Relaxed structures: InAlCO

Films of InAlCO with (11-20) faces were cut to different thicknesses. Each has the bulk's composition, and bare surfaces. Indices refer to the conventional cell of the ordered crystal (P3m1). The in-plane lattice was held at the bulk's, and all atoms relaxed.

InAlCO (P3m1), relaxed in PBEsol (GPAW):
{"group": "P3m1", "cell": {"a": 3.419, "c": 5.403}, "sites": [["Al", "1b", "1/3", "2/3", 0.4882], ["C", "1a", 0, 0, 0.4113], ["In", "1a", 0, 0, 0.0179], ["O", "1b", "1/3", "2/3", 0.8426]]}

The (11-20) surface of InAlCO (P3m1), 3.4 Å film, relaxed in PBEsol (GPAW):
8
Lattice="5.4027 0 0 0 5.9218 0 0 0 14.7074" pbc="T T F"
C 3.229 4.831 6.308
In 5.268 4.715 6.481
O 0.932 3.006 6.928
Al 2.673 3.239 7.199
Al 2.673 0.279 7.508
O 0.932 0.045 7.78
In 5.268 1.754 8.226
C 3.229 1.87 8.4

The (11-20) surface of InAlCO (P3m1), 5.1 Å film, relaxed in PBEsol (GPAW):
12
Lattice="5.4027 0 0 0 5.9218 0 0 0 16.4148" pbc="T T F"
In 5.371 4.886 6.364
C 3.227 4.924 6.53
O 0.868 2.949 6.601
Al 2.627 3.121 6.807
Al 2.718 0.007 8.207
C 3.231 1.908 8.207
In 5.345 1.909 8.207
O 0.828 5.868 8.207
Al 2.627 3.121 9.608
O 0.868 2.949 9.814
C 3.227 4.924 9.885
In 5.371 4.886 10.051

The (11-20) surface of InAlCO (P3m1), 6.8 Å film, relaxed in PBEsol (GPAW):
16
Lattice="5.4027 0 0 0 5.9218 0 0 0 18.1222" pbc="T T F"
In 5.373 4.9 6.296
C 3.237 4.917 6.484
O 0.874 3.01 6.708
Al 2.635 3.157 6.94
Al 2.732 5.913 8.135
In 5.318 1.91 8.208
O 0.832 5.872 8.169
C 3.203 1.904 8.294
C 3.203 4.865 9.828
In 5.318 4.871 9.914
O 0.832 2.912 9.953
Al 2.732 2.952 9.987
Al 2.635 0.196 11.182
O 0.874 0.049 11.414
C 3.237 1.956 11.638
In 5.373 1.939 11.826

The (11-20) surface of InAlCO (P3m1), 8.5 Å film, relaxed in PBEsol (GPAW):
20
Lattice="5.4027 0 0 0 5.9218 0 0 0 19.8296" pbc="T T F"
In 5.398 4.937 6.298
C 3.259 4.936 6.56
O 0.877 3.016 6.653
Al 2.635 3.161 6.909
In 5.315 1.92 8.144
Al 2.725 0.002 8.221
C 3.21 1.912 8.249
O 0.829 5.887 8.225
O 0.826 2.895 9.915
Al 2.735 2.918 9.915
C 3.158 4.878 9.915
In 5.296 4.878 9.915
Al 2.725 0.002 11.609
C 3.21 1.912 11.581
O 0.829 5.887 11.604
In 5.315 1.92 11.686
Al 2.635 3.161 12.92
O 0.877 3.016 13.176
C 3.259 4.936 13.27
In 5.398 4.937 13.532
